Relaxed structures from a DFT study of Hf on Be's site in BeO (P63mc)

They can include metastable forms and reference structures, such as a clean host or a free molecule. Learned potentials proposed many of the starting structures, and made any amorphous part.

A periodic cell (Be51HfO52, charge -1, atomic moments summing to 0.7 μB), relaxed in r2SCAN:
104
Lattice="6.7271 6.991 0 -2.6908 9.3213 0 4.0363 2.3303 8.741" pbc="T T T"
Be 1.354 3.931 0.049
Be 5.289 6.132 0.047
Be -0.016 6.203 0.032
Be 2.666 6.203 0.018
Be 1.299 8.524 0.026
Be 3.913 8.514 0.033
Be 2.691 10.861 0.033
Be 5.333 10.954 0.034
Be 1.296 13.15 0.016
Be 3.996 13.235 0.02
Be -1.326 8.569 0.092
Be -0.016 10.792 0.058
O 1.334 3.867 1.691
O 4.009 3.865 1.673
O 0.001 6.169 1.678
O 2.671 6.196 1.679
O 5.338 6.189 1.687
O 1.322 8.509 1.681
O 3.975 8.524 1.668
Be -1.427 10.089 1.698
O 0.084 10.875 1.732
O 2.697 10.856 1.679
O 5.353 10.888 1.664
O 3.999 13.189 1.669
O -1.329 8.399 1.752
O 6.569 8.601 1.851
Be 2.673 3.066 2.223
Be 1.33 5.41 2.214
Be 4.008 5.411 2.21
Be -0.009 7.722 2.244
Be 2.657 7.749 2.211
Be 5.328 7.76 2.248
Be 1.335 10.062 2.216
Be 4.031 10.076 2.191
Be 6.687 10.095 2.249
Be 2.663 12.408 2.19
Be 5.366 12.422 2.19
Be 4.02 14.751 2.208
O 1.321 10.046 3.841
O 4.033 10.065 3.828
O 2.664 12.406 3.848
O 5.374 12.412 3.824
O 4 14.76 3.832
O 2.663 3.094 3.878
O 1.326 5.426 3.86
O 4.005 5.411 3.866
O -0.008 7.733 3.886
O 2.665 7.75 3.861
O 5.323 7.738 3.893
O 8.043 7.748 3.949
O 6.698 10.114 3.895
Be 2.663 10.8 4.311
Be 4.054 13.223 4.305
Be 1.31 3.874 4.386
Be 3.998 3.862 4.377
Be 2.659 6.205 4.379
Be 5.364 6.202 4.379
Be 1.316 8.518 4.399
Be 4.013 8.523 4.404
Be 6.726 8.514 4.357
Be -0.056 10.821 4.35
Be 5.353 10.865 4.391
Be 6.706 13.188 4.398
Be 5.358 15.554 4.362
O 2.66 10.764 5.897
O 4.102 13.241 5.886
O 2.65 6.22 6.02
O 5.373 6.211 6.019
O 1.309 8.527 6.046
O 9.386 8.512 6.025
O 5.33 10.87 6.042
O 8.02 10.873 6.026
O 6.717 13.183 6.048
O 5.36 15.508 6.048
O 4.015 3.868 6.066
O 4.01 8.522 6.055
O 6.693 8.546 6.055
Be 2.822 12.33 6.244
Be 4.011 5.542 6.529
Be 9.279 10.019 6.525
Be 1.317 10.09 6.546
Be 4.025 14.734 6.543
Be 8.032 7.73 6.556
Be 2.651 7.779 6.583
Be 5.371 7.768 6.581
Be 3.993 10.081 6.592
Be 6.667 10.087 6.576
Be 5.363 12.422 6.584
Be 8.049 12.416 6.579
Be 6.696 14.741 6.575
O 3.122 12.181 7.702
O 6.678 5.384 8.202
O 4.008 5.752 8.165
O 8.009 7.684 8.227
O 2.625 7.82 8.228
O 5.386 7.788 8.233
O 9.088 9.919 8.167
O 4.027 10.034 8.246
O 6.637 10.083 8.225
O 5.44 12.415 8.244
O 8.081 12.41 8.229
O 6.702 14.745 8.231
O 8.036 17.122 8.205
Hf 4.216 3.725 8.438

A periodic cell (Be51HfO52, charge +1, atomic moments summing to 0.8 μB), relaxed in r2SCAN:
104
Lattice="6.7271 6.991 0 -2.6908 9.3213 0 4.0363 2.3303 8.741" pbc="T T T"
Be 1.349 3.95 0.003
Be 0.004 6.191 0
Be 2.679 6.223 0.004
Be 3.935 8.565 0.004
Be 2.729 10.889 0.007
Be 1.329 13.19 0.006
Be 4.011 13.225 0.007
Hf 0.167 1.476 0.074
O -1.374 8.58 1.622
O 1.323 8.551 1.649
O -0.045 10.871 1.639
O 5.382 10.875 1.65
O 1.324 3.889 1.669
O 4.014 3.876 1.661
O -0.013 6.22 1.651
O 2.679 6.219 1.659
O 5.36 6.226 1.661
O 4.019 8.549 1.665
O 2.687 10.88 1.659
O 4.016 13.222 1.659
O 6.68 8.531 2.011
Be 2.674 3.116 2.203
Be 4.01 5.428 2.195
Be 1.333 5.455 2.195
Be -0.01 7.767 2.188
Be 2.663 7.771 2.194
Be 1.348 10.093 2.189
Be 4.032 10.102 2.2
Be 2.676 12.431 2.194
Be 5.369 12.444 2.185
Be 4.012 14.766 2.194
Be 5.278 7.732 2.319
Be -1.301 10.057 2.334
Be 6.707 10.169 2.301
O 1.335 5.444 3.831
O -0.018 7.771 3.83
O 2.67 7.778 3.833
O 1.331 10.099 3.826
O 4.037 10.095 3.839
O 2.682 12.432 3.849
O 5.376 12.43 3.823
O 4.03 14.77 3.83
O 2.683 3.106 3.859
O 4.023 5.425 3.853
O 5.332 7.751 3.913
O 8.09 7.751 3.913
O 6.715 10.131 3.901
Be 2.685 10.857 4.345
Be 4.048 13.215 4.345
Be 1.334 3.905 4.389
Be 4.03 3.879 4.379
Be 2.669 6.227 4.356
Be 5.373 6.203 4.391
Be 1.326 8.545 4.371
Be 4.004 8.546 4.402
Be 6.71 8.549 4.399
Be 0.005 10.873 4.401
Be 5.363 10.891 4.397
Be 6.72 13.209 4.365
Be 5.376 15.519 4.406
O 2.665 6.233 5.987
O 5.395 6.213 6.016
O 4.023 8.536 6.035
O 9.41 8.539 6.029
O 1.326 8.552 6.018
O 6.723 8.551 6.039
O 2.689 10.835 5.98
O 5.365 10.882 6.034
O 8.056 10.896 6.016
O 4.071 13.215 5.977
O 6.736 13.214 6.012
O 5.373 15.524 6.04
O 4.049 3.87 6.114
Be 2.789 12.369 6.434
Be 2.624 3.089 6.525
Be 4.017 5.51 6.486
Be 1.335 10.096 6.545
Be 5.413 12.433 6.542
Be 4.035 14.751 6.547
Be 2.668 7.782 6.551
Be 5.381 7.772 6.558
Be 8.056 7.755 6.561
Be 4.041 10.076 6.551
Be 6.71 10.103 6.559
Be 8.07 12.442 6.55
Be 6.721 14.759 6.561
O 3.053 12.25 8.047
O 4.002 5.691 8.088
O 9.163 10.017 8.149
O 6.703 5.402 8.212
O 8.033 7.726 8.214
O 2.651 7.817 8.207
O 5.396 7.786 8.212
O 4.069 10.032 8.203
O 6.686 10.098 8.212
O 5.483 12.421 8.203
O 8.089 12.447 8.212
O 6.721 14.767 8.217
O 8.062 17.111 8.206
Be 9.344 8.499 8.735
Be 2.762 10.749 8.711
Be 5.379 10.86 8.738
Be 4.213 13.187 8.726
Be 9.379 13.289 8.731

A periodic cell (Be51HfO52, charge +2), relaxed in HSE06:
104
Lattice="6.7271 6.991 0 -2.6908 9.3213 0 4.0363 2.3303 8.741" pbc="T T T"
Be 1.426 4.004 0.016
Be 5.295 6.087 0.016
Be 0.013 6.214 0
Be 2.685 6.227 0.003
Be -1.278 8.415 0.014
Be 1.337 8.533 0
Be 3.889 8.554 0.014
Be 0.154 10.865 0.017
Be 2.721 10.886 0.007
Be 5.315 11.014 0.015
Be 1.338 13.175 0.004
Be 4.014 13.225 0.006
O 0 6.214 1.646
O -1.345 8.547 1.641
O 1.344 8.544 1.646
O 4.038 8.547 1.642
O 5.39 10.882 1.643
O 1.346 3.882 1.65
O 4.03 3.874 1.658
O 2.693 6.215 1.655
O 5.37 6.215 1.65
O 0.002 10.868 1.651
O 2.704 10.877 1.654
O 4.029 13.215 1.653
O 6.726 8.545 1.807
Be 2.697 3.105 2.198
Be 4.019 5.425 2.195
Be 1.344 5.457 2.192
Be 0.014 7.759 2.195
Be 2.677 7.766 2.193
Be 1.366 10.086 2.19
Be 4.038 10.105 2.196
Be 2.692 12.428 2.188
Be 5.382 12.45 2.192
Be 4.035 14.756 2.193
Be 5.31 7.732 2.266
Be -1.28 10.055 2.266
Be 6.725 10.178 2.267
O 1.345 5.442 3.826
O 0.001 7.767 3.832
O 2.689 7.773 3.829
O 1.347 10.095 3.824
O 4.042 10.094 3.829
O 5.384 12.431 3.827
O 4.04 14.763 3.825
O 2.694 3.109 3.86
O 4.036 5.427 3.859
O 5.371 7.762 3.857
O 8.083 7.757 3.857
O 6.725 10.114 3.858
O 2.684 12.431 3.856
Be 4.037 3.881 4.321
Be 2.693 10.854 4.348
Be 4.054 13.213 4.347
Be 1.334 3.905 4.367
Be 2.675 6.23 4.351
Be 5.398 6.213 4.365
Be 1.341 8.544 4.364
Be 4.027 8.546 4.379
Be 6.729 8.547 4.381
Be 0.009 10.856 4.365
Be 5.37 10.886 4.378
Be 6.728 13.21 4.364
Be 5.387 15.521 4.38
O 2.676 6.241 5.995
O 5.407 6.227 6.001
O 4.037 8.539 6.019
O 9.408 8.52 6
O 1.335 8.555 6.016
O 6.732 8.551 6.02
O 2.693 10.846 5.993
O 5.371 10.88 6.019
O 8.05 10.891 6.002
O 4.065 13.208 5.992
O 6.74 13.209 6.016
O 5.379 15.521 6.022
O 4.036 3.884 6.211
Be 4.038 5.567 6.445
Be 9.306 10.036 6.449
Be 2.803 12.362 6.44
Be 8.053 7.738 6.544
Be 2.675 7.802 6.541
Be 5.393 7.79 6.544
Be 1.338 10.092 6.534
Be 4.048 10.078 6.543
Be 6.701 10.1 6.543
Be 5.416 12.428 6.542
Be 8.073 12.443 6.533
Be 4.048 14.752 6.536
Be 6.728 14.758 6.55
O 4.038 5.744 8.127
O 9.15 9.947 8.129
O 2.959 12.274 8.124
O 6.7 5.402 8.21
O 8.03 7.708 8.206
O 2.659 7.834 8.202
O 5.405 7.808 8.201
O 4.06 10.057 8.197
O 6.678 10.097 8.199
O 5.456 12.423 8.203
O 8.116 12.422 8.207
O 6.728 14.76 8.21
O 8.058 17.13 8.209
Hf 4.035 3.879 8.591

A periodic cell (Be51HfO52, charge +1, net moment 1 μB), relaxed in HSE06:
104
Lattice="6.7271 6.991 0 -2.6908 9.3213 0 4.0363 2.3303 8.741" pbc="T T T"
Be 1.403 3.988 0.013
Be 5.277 6.091 0.018
Be 0.012 6.214 0
Be 2.681 6.225 0.002
Be -1.271 8.462 0.013
Be 1.327 8.541 0
Be 3.884 8.542 0.013
Be 0.143 10.859 0.016
Be 2.739 10.886 0.008
Be 5.362 10.993 0.011
Be 1.333 13.166 0.008
Be 4.02 13.235 0.009
O 0.003 6.214 1.648
O -1.34 8.542 1.647
O 1.342 8.546 1.648
O 4.029 8.546 1.646
O 5.389 10.887 1.646
O 1.35 3.884 1.655
O 4.032 3.873 1.662
O 2.694 6.217 1.656
O 5.366 6.21 1.655
O 0.007 10.871 1.656
O 2.707 10.879 1.656
O 4.031 13.217 1.655
O 6.72 8.535 1.847
Be 2.693 3.103 2.197
Be 1.344 5.446 2.189
Be 4.022 5.425 2.2
Be 0.008 7.763 2.194
Be 2.679 7.768 2.194
Be -1.323 10.074 2.24
Be 1.36 10.092 2.189
Be 4.046 10.103 2.19
Be 6.722 10.124 2.234
Be 2.692 12.43 2.192
Be 5.386 12.442 2.189
Be 4.037 14.762 2.188
Be 5.343 7.75 2.257
O 1.346 5.444 3.826
O 0.003 7.767 3.835
O 2.689 7.774 3.832
O 1.351 10.095 3.826
O 4.044 10.096 3.83
O 5.387 12.433 3.827
O 4.04 14.765 3.824
O 2.695 3.108 3.861
O 4.035 5.427 3.858
O 5.365 7.762 3.864
O 8.085 7.755 3.86
O 6.724 10.114 3.858
O 2.688 12.433 3.856
Be 4.055 13.215 4.349
Be 1.331 3.901 4.359
Be 4.037 3.882 4.367
Be 2.679 6.227 4.354
Be 5.395 6.215 4.367
Be 1.343 8.546 4.368
Be 4.029 8.546 4.38
Be 6.729 8.548 4.373
Be 0.006 10.855 4.359
Be 2.695 10.86 4.35
Be 5.376 10.885 4.373
Be 6.731 13.21 4.366
Be 5.387 15.525 4.376
O 2.675 6.243 5.994
O 5.413 6.231 5.997
O 4.038 8.541 6.023
O 9.406 8.514 5.994
O 1.338 8.559 6.02
O 6.734 8.554 6.021
O 2.694 10.847 5.991
O 5.369 10.883 6.019
O 8.041 10.893 5.993
O 4.072 13.213 5.985
O 6.744 13.21 6.018
O 5.383 15.521 6.021
O 4.036 3.885 6.156
Be 4.039 5.577 6.488
Be 8.053 7.737 6.547
Be 2.677 7.8 6.549
Be 5.396 7.787 6.55
Be 9.291 10.028 6.455
Be 1.34 10.104 6.543
Be 4.044 10.081 6.549
Be 6.697 10.103 6.547
Be 2.814 12.359 6.477
Be 5.416 12.433 6.548
Be 8.081 12.439 6.54
Be 4.048 14.752 6.542
Be 6.731 14.76 6.552
O 4.064 5.787 8.113
O 9.058 9.902 8.112
O 3.024 12.28 8.111
O 6.713 5.405 8.207
O 8.02 7.688 8.206
O 2.656 7.838 8.204
O 5.411 7.814 8.204
O 4.056 10.054 8.2
O 6.653 10.1 8.202
O 5.478 12.432 8.206
O 8.127 12.416 8.207
O 6.735 14.763 8.21
O 8.055 17.148 8.213
Hf 3.984 3.825 8.504

A periodic cell (Be51HfO52, net moment 2 μB), relaxed in HSE06:
104
Lattice="6.7271 6.991 0 -2.6908 9.3213 0 4.0363 2.3303 8.741" pbc="T T T"
Be 1.385 3.994 0.014
Be 5.279 6.125 0.015
Be -1.268 8.458 0.009
Be 3.919 8.522 0.009
Be 0.127 10.833 0.013
Be 2.745 10.879 0.005
Be 5.356 11.006 0.012
Be 1.321 13.158 0.005
Be 4.008 13.25 0.004
O 0.002 6.212 1.649
O -1.34 8.536 1.65
O 1.339 8.544 1.648
O 1.353 3.893 1.657
O 4.03 3.87 1.657
O 2.696 6.219 1.654
O 5.364 6.206 1.657
O 4.025 8.546 1.65
O 0.013 10.866 1.656
O 2.706 10.878 1.654
O 5.383 10.893 1.652
O 4.027 13.216 1.653
O 6.724 8.547 1.855
Be 2.689 3.099 2.192
Be 1.347 5.445 2.187
Be 4.026 5.426 2.197
Be 0.004 7.764 2.19
Be 2.685 7.77 2.188
Be 5.373 7.767 2.217
Be -1.343 10.092 2.216
Be 1.357 10.092 2.185
Be 4.047 10.099 2.183
Be 6.727 10.106 2.218
Be 2.69 12.429 2.19
Be 5.382 12.441 2.188
Be 4.032 14.766 2.181
O 2.689 3.103 3.846
O 1.346 5.445 3.824
O 4.032 5.428 3.847
O 0.002 7.764 3.835
O 2.686 7.775 3.829
O 1.351 10.092 3.822
O 4.046 10.094 3.827
O 2.69 12.428 3.842
O 5.387 12.434 3.828
O 4.039 14.763 3.822
O 8.087 7.75 3.858
O 5.361 7.76 3.858
O 6.724 10.121 3.859
Be 2.696 10.86 4.347
Be 4.048 13.212 4.347
Be 1.336 3.897 4.359
Be 4.034 3.878 4.387
Be 2.682 6.225 4.352
Be 5.388 6.215 4.359
Be 1.342 8.546 4.367
Be 4.032 8.542 4.373
Be 6.728 8.546 4.356
Be 0.003 10.858 4.358
Be 5.379 10.883 4.372
Be 6.732 13.207 4.367
Be 5.384 15.527 4.375
O 2.671 6.246 5.983
O 5.412 6.231 5.989
O 4.037 8.537 6.019
O 9.406 8.51 5.987
O 1.334 8.556 6.015
O 6.734 8.552 6.013
O 2.696 10.837 5.979
O 5.369 10.88 6.018
O 8.043 10.893 5.989
O 4.075 13.209 5.979
O 6.744 13.208 6.016
O 5.377 15.515 6.021
O 4.039 3.879 6.067
Be 4.038 5.565 6.507
Be 8.057 7.739 6.548
Be 5.397 7.783 6.548
Be 9.306 10.034 6.506
Be 1.337 10.111 6.544
Be 6.707 10.103 6.546
Be 2.804 12.362 6.497
Be 8.091 12.431 6.545
Be 4.03 14.741 6.547
Be 2.674 7.796 6.551
Be 4.042 10.079 6.551
Be 5.414 12.43 6.551
Be 6.728 14.758 6.553
O 4.039 5.875 8.109
O 9.035 9.877 8.107
O 3.073 12.21 8.098
O 6.694 5.391 8.209
O 8.02 7.673 8.204
O 5.429 7.827 8.201
O 2.636 7.859 8.204
O 4.064 10.028 8.2
O 6.651 10.107 8.199
O 5.49 12.43 8.205
O 8.128 12.42 8.207
O 6.728 14.759 8.209
O 8.053 17.142 8.207
Hf 4.038 3.88 8.423
Be 4.05 8.532 8.737
Be 6.732 8.563 8.738
Be 5.363 10.869 8.736

A periodic cell (Be51HfO52, charge -1, net moment 1 μB), relaxed in HSE06:
104
Lattice="6.7271 6.991 0 -2.6908 9.3213 0 4.0363 2.3303 8.741" pbc="T T T"
Be 1.365 3.975 0.023
Be 1.349 8.529 -0.001
Be 2.764 10.896 0.003
Be 5.336 10.996 0.01
Be 4.003 13.251 0.006
Be -1.233 8.379 0.08
Be 0.202 10.82 0.095
O 2.697 6.224 1.642
O 5.382 6.219 1.634
O 4.046 8.555 1.631
O 5.38 10.886 1.648
O 1.345 3.895 1.652
O 4.036 3.884 1.651
O 0.011 6.198 1.651
O -1.327 8.491 1.696
O 1.353 8.546 1.653
O 6.782 8.531 1.723
O 0.055 10.866 1.704
O 2.717 10.888 1.665
O 4.027 13.212 1.663
Be 2.693 3.107 2.187
Be 1.353 5.442 2.187
Be 4.036 5.442 2.178
Be 0.023 7.75 2.215
Be 2.702 7.775 2.179
Be 5.408 7.776 2.172
Be -1.317 10.073 2.213
Be 1.384 10.093 2.217
Be 4.05 10.105 2.189
Be 6.732 10.087 2.182
Be 2.682 12.443 2.214
Be 5.386 12.433 2.191
Be 4.037 14.755 2.206
O 2.649 3.102 3.806
O 1.347 5.448 3.816
O 4.026 5.464 3.805
O 0.026 7.764 3.836
O 2.696 7.792 3.815
O 5.381 7.774 3.815
O 8.079 7.757 3.834
O 1.364 10.107 3.844
O 4.039 10.107 3.831
O 6.707 10.1 3.819
O 5.394 12.428 3.821
O 4.038 14.755 3.834
O 2.665 12.453 3.873
Be 1.306 3.896 4.345
Be 5.394 6.218 4.346
Be 3.952 3.919 4.399
Be 2.68 6.245 4.351
Be 4.043 8.548 4.363
Be 6.732 8.539 4.353
Be 1.352 8.562 4.387
Be -0.007 10.867 4.35
Be 2.696 10.897 4.391
Be 5.378 10.879 4.37
Be 4.053 13.211 4.376
Be 6.736 13.218 4.37
Be 5.39 15.531 4.422
O 3.612 4.057 5.936
O 5.36 6.237 5.954
O 2.626 6.322 5.975
O 4.05 8.535 6.009
O 6.725 8.541 6.003
O 9.4 8.549 5.97
O 1.359 8.603 6.024
O 2.729 10.855 6.022
O 5.363 10.865 6.02
O 7.916 10.9 5.971
O 4.178 13.142 5.977
O 6.761 13.232 6.005
O 5.474 15.578 5.985
Be 9.219 10.072 6.423
Be 3.991 5.554 6.452
Be 8.067 7.712 6.519
Be 5.406 7.751 6.533
Be 6.672 10.084 6.545
Be 1.345 10.167 6.547
Be 8.075 12.455 6.515
Be 6.71 14.802 6.532
Be 2.667 7.825 6.551
Be 4.053 10.061 6.558
Be 5.474 12.433 6.552
Be 3.006 12.327 6.695
Be 6.143 5.033 6.755
O 3.99 5.857 8.122
O 9.107 9.952 8.068
Hf 4.192 3.857 8.217
O 8.04 7.706 8.199
O 5.436 7.793 8.196
O 2.637 7.861 8.216
O 4.101 9.977 8.209
O 6.68 10.092 8.204
O 5.541 12.426 8.214
O 8.12 12.436 8.189
O 6.732 14.771 8.211
O 8.07 17.149 8.221
O 6.685 5.37 8.285
O 3.2 12.11 8.32
Be 4.064 8.499 8.739
Be 9.342 8.494 8.727
Be 6.738 8.551 8.728
Be 7.99 10.876 8.725
Be 5.358 15.503 8.717

A periodic cell (Be51HfO52, charge -2), relaxed in HSE06:
104
Lattice="6.7271 6.991 0 -2.6908 9.3213 0 4.0363 2.3303 8.741" pbc="T T T"
Be 5.297 6.14 0.029
Be 0.005 6.187 0.014
Be -1.31 8.493 0.001
Be 3.933 8.518 0.045
Be 1.314 8.553 -0.001
Be 0.067 10.849 0.01
Be 1.337 13.17 0.025
Be 4.013 13.252 -0.001
Be 1.426 4.021 0.134
Be 5.272 11.054 0.202
O -0.023 3.569 0.329
O -1.344 8.566 1.648
O 4.08 3.893 1.672
O 0.002 6.225 1.672
O 5.374 6.236 1.668
O 2.713 6.273 1.658
O 1.328 8.562 1.657
O 4.017 8.573 1.68
O -0.006 10.883 1.661
O 2.642 10.887 1.665
O 4.029 13.271 1.65
O 1.543 4.004 1.807
O 6.731 8.574 1.821
O 5.177 11.009 1.844
Be 6.73 10.214 2.005
Be 2.745 3.122 2.242
Be 4.04 5.453 2.197
Be -0.008 7.785 2.203
Be 2.687 7.802 2.2
Be 5.389 7.817 2.206
Be -1.363 10.134 2.221
Be 1.322 10.112 2.197
Be 2.717 12.44 2.18
Be 4.032 14.803 2.183
Be 1.383 5.5 2.252
Be 3.968 10.124 2.255
Be 5.352 12.504 2.264
O 4.042 5.438 3.825
O -0.004 7.808 3.84
O 2.684 7.808 3.826
O 5.363 7.8 3.843
O 1.341 10.109 3.838
O 6.725 10.157 3.849
O 2.74 12.42 3.801
O 4.045 14.786 3.815
O 2.705 3.095 3.855
O 1.346 5.499 3.864
O 8.076 7.779 3.866
O 4.018 10.095 3.88
O 5.392 12.485 3.873
Be 4.067 3.84 4.334
Be 5.395 6.251 4.335
Be 6.726 8.605 4.348
Be 1.33 3.93 4.367
Be 2.683 6.253 4.362
Be 1.336 8.561 4.386
Be 4.031 8.557 4.394
Be -0.004 10.879 4.397
Be 2.692 10.869 4.375
Be 5.392 10.906 4.365
Be 4.058 13.239 4.369
Be 5.373 15.556 4.407
Be 6.735 13.248 4.453
O 4.134 3.684 5.891
O 2.741 6.312 5.927
O 5.43 6.282 5.923
O 9.405 8.506 6.016
O 1.335 8.561 6.025
O 4.047 8.555 6.035
O 6.73 8.585 6.023
O 2.714 10.814 5.998
O 5.372 10.899 6.027
O 8.054 10.895 5.987
O 4.06 13.223 5.984
O 6.642 13.295 6.012
O 5.347 15.554 6.045
Be 4.11 5.404 6.409
Be 5.396 7.78 6.54
Be 1.333 10.105 6.545
Be 6.729 10.148 6.544
Be 9.335 10.122 6.538
Be 2.804 12.378 6.457
Be 5.432 12.472 6.539
Be 2.683 7.774 6.551
Be 8.052 7.765 6.563
Be 4.054 10.088 6.559
Be 3.948 14.748 6.59
Be 6.704 14.749 6.554
Be 8.775 12.166 6.839
O 2.946 12.258 8.091
O 8.016 7.685 8.231
O 2.642 7.835 8.214
O 5.414 7.809 8.202
O 9.061 9.859 8.158
O 4.045 10.046 8.221
O 6.649 10.124 8.215
O 5.434 12.436 8.216
O 6.728 14.768 8.229
O 8.05 17.122 8.209
Hf 3.984 4.118 8.28
O 6.715 5.415 8.266
O 8.105 12.437 8.327
Be 6.727 8.575 8.739
Be 6.742 13.208 8.738

A periodic cell (Be51HfO52, charge -3, net moment 1 μB), relaxed in HSE06:
104
Lattice="6.7271 6.991 0 -2.6908 9.3213 0 4.0363 2.3303 8.741" pbc="T T T"
Be 1.4 3.995 0.055
Be 5.275 6.1 0.113
Be -1.268 8.465 0.096
Be 3.875 8.529 0.132
Be 0.129 10.843 0.058
Be 5.369 11.003 0.095
O 4.037 3.875 1.639
O 2.68 6.247 1.624
O 2.696 10.855 1.626
O 4.053 13.209 1.626
O 1.375 3.919 1.701
O 0 6.203 1.658
O 5.392 6.159 1.742
O -1.348 8.503 1.735
O 1.314 8.542 1.66
O 0.032 10.875 1.703
O 5.354 10.9 1.738
O 3.968 8.576 1.774
O 6.721 8.545 1.852
Be 4.013 5.466 2.145
Be 2.73 12.401 2.102
Be 2.674 3.092 2.164
Be 1.348 5.456 2.208
Be -0.004 7.752 2.232
Be 2.652 7.779 2.233
Be 5.356 7.76 2.235
Be -1.342 10.085 2.237
Be 1.355 10.09 2.207
Be 4.02 10.112 2.241
Be 6.726 10.112 2.233
Be 5.379 12.441 2.219
Be 4.034 14.728 2.232
O 2.648 3.08 3.744
O 4.003 5.506 3.711
O 2.754 12.378 3.681
O 1.334 5.454 3.829
O -0.014 7.764 3.845
O 2.667 7.772 3.846
O 1.35 10.084 3.829
O 5.377 12.428 3.839
O 8.069 7.74 3.869
O 5.357 7.762 3.879
O 4.036 10.091 3.865
O 6.71 10.115 3.867
O 4.023 14.737 3.858
Be 4.056 3.887 3.994
Be 1.336 3.9 4.372
Be 2.666 6.219 4.375
Be 5.358 6.202 4.373
Be 1.327 8.534 4.449
Be 4.012 8.538 4.401
Be 6.72 8.544 4.381
Be 0 10.857 4.371
Be 2.681 10.862 4.365
Be 5.372 10.884 4.403
Be 4.024 13.184 4.376
Be 6.715 13.208 4.447
Be 5.372 15.515 4.416
O 4.146 3.932 5.449
O 2.743 6.215 5.965
O 5.388 6.224 5.997
O 1.329 8.41 5.999
O 4.024 8.539 6.031
O 9.371 8.538 5.951
O 6.713 8.551 6.024
O 8.05 10.845 5.952
O 2.717 10.879 5.962
O 5.36 10.868 6.03
O 4.01 13.192 5.997
O 6.589 13.244 5.995
O 5.345 15.538 6.039
Be 2.972 3.263 6.329
Be 4.02 5.241 6.378
Be 2.517 12.498 6.386
Be 2.64 7.741 6.533
Be 5.369 7.755 6.549
Be 8.085 7.771 6.538
Be 3.998 10.099 6.55
Be 6.744 10.125 6.542
Be 5.374 12.445 6.54
Be 6.738 14.719 6.519
Be 3.983 14.719 6.556
Be 1.312 10.852 6.807
Be 8.729 12.023 6.813
O 6.714 5.403 8.239
O 8.029 7.675 8.21
O 2.644 7.835 8.213
O 5.43 7.828 8.203
O 4.04 10.025 8.216
O 6.632 10.131 8.206
O 5.472 12.427 8.214
O 6.733 14.753 8.216
O 8.145 12.402 8.303
O 8.051 17.158 8.297
Hf 3.951 3.842 8.358
O 4.059 5.85 8.413
O 3.054 12.232 8.407
O 8.98 9.86 8.559
Be 4.043 8.516 8.729
Be 6.738 8.586 8.711
Be 5.333 10.879 8.73
Be 6.785 13.192 8.696
Be 5.369 15.486 8.716
Be 8.057 15.583 8.693

A periodic cell (Be51HfO52, charge -4), relaxed in HSE06:
104
Lattice="6.7271 6.991 0 -2.6908 9.3213 0 4.0363 2.3303 8.741" pbc="T T T"
Be 1.383 4.012 0.097
Be 5.289 6.122 0.097
Be -1.27 8.434 0.119
Be 3.901 8.533 0.116
Be 0.134 10.82 0.101
Be 5.339 11.014 0.119
O 4.04 3.882 1.631
O 2.684 6.252 1.619
O 2.693 10.852 1.62
O 4.051 13.21 1.62
O 1.386 3.938 1.727
O 0.007 6.199 1.655
O 5.403 6.167 1.729
O 1.323 8.541 1.656
O 0.056 10.876 1.728
O -1.345 8.472 1.759
O 3.977 8.581 1.762
O 6.73 8.554 1.849
O 5.323 10.913 1.764
Be 4.024 5.473 2.13
Be 2.731 12.4 2.089
Be 2.677 3.094 2.154
Be 1.355 5.465 2.219
Be 0.004 7.747 2.239
Be 2.665 7.781 2.226
Be 5.367 7.766 2.221
Be -1.332 10.077 2.225
Be 1.363 10.088 2.218
Be 4.011 10.115 2.248
Be 6.72 10.127 2.22
Be 5.377 12.449 2.224
Be 4.037 14.725 2.243
O 2.627 3.076 3.716
O 4.015 5.508 3.692
O 2.758 12.379 3.665
O 1.344 5.461 3.833
O 0.012 7.76 3.837
O 2.684 7.773 3.836
O 1.357 10.084 3.834
O 5.387 12.436 3.837
Be 4.042 3.879 3.939
O 5.371 7.774 3.863
O 8.072 7.755 3.852
O 4.036 10.092 3.868
O 6.71 10.121 3.862
O 4.033 14.741 3.856
Be 1.339 3.903 4.369
Be 2.684 6.22 4.375
Be 5.382 6.21 4.37
Be 4.026 8.537 4.401
Be 6.733 8.549 4.382
Be 0.001 10.867 4.367
Be 2.684 10.867 4.375
Be 5.375 10.89 4.4
Be 4.034 13.199 4.375
Be 1.341 8.532 4.454
Be 6.724 13.219 4.454
Be 5.393 15.528 4.452
O 4.062 3.882 5.384
O 2.748 6.215 5.955
O 5.379 6.249 5.955
O 1.37 8.401 5.995
O 4.044 8.539 6.027
O 6.726 8.561 6.021
O 9.393 8.59 5.951
O 2.723 10.859 5.957
O 5.367 10.87 6.026
O 8.042 10.862 5.952
O 4.009 13.151 5.958
O 6.591 13.254 5.994
O 5.493 15.623 5.995
Be 2.946 3.244 6.329
Be 4.037 5.155 6.338
Be 2.458 12.57 6.347
Be 2.662 7.73 6.529
Be 5.394 7.74 6.534
Be 8.118 7.762 6.517
Be 4.001 10.1 6.544
Be 6.746 10.13 6.535
Be 5.365 12.468 6.525
Be 6.729 14.756 6.487
Be 6.053 5.048 6.81
Be 1.346 10.879 6.806
Be 8.755 12.034 6.809
O 8.035 7.689 8.212
O 2.64 7.839 8.213
O 5.442 7.824 8.2
O 4.048 10.011 8.215
O 6.644 10.135 8.206
O 5.468 12.43 8.208
O 6.728 14.756 8.215
Hf 4.031 3.886 8.333
O 6.678 5.386 8.303
O 8.14 12.411 8.299
O 8.055 17.155 8.291
O 4.029 5.874 8.544
O 9.028 9.889 8.544
O 3.058 12.197 8.536
Be 4.048 8.502 8.721
Be 6.747 8.587 8.701
Be 5.333 10.88 8.721
Be 6.78 13.196 8.678
Be 5.356 15.487 8.671
Be 8.049 15.585 8.678
